Relaxed structures: TiCo6Ge3Si3

In TiCo6Ge3Si3, every Ge atom was replaced by Sn or Pb. Each began in the structure of TiCo6Ge3Si3, and the atoms and the lattice relaxed within its symmetry.

TiCo6Pb3Si3 (P3m1), held on the lattice of TiCo6Ge3Si3, relaxed in PBE:
{"group": "P3m1", "cell": {"a": 4.954, "c": 7.57}, "sites": [["Co", "3d", 0.5098, 0.0196, 0.7571], ["Co", "3d", 0.5107, 0.0214, 0.2516], ["Pb", "1a", 0, 0, 0.6511], ["Pb", "1b", "1/3", "2/3", 0.0042], ["Pb", "1b", "1/3", "2/3", 0.5006], ["Si", "1a", 0, 0, 0.3117], ["Si", "1c", "2/3", "1/3", 0.0028], ["Si", "1c", "2/3", "1/3", 0.5022], ["Ti", "1a", 0, 0, 0.0014]]}
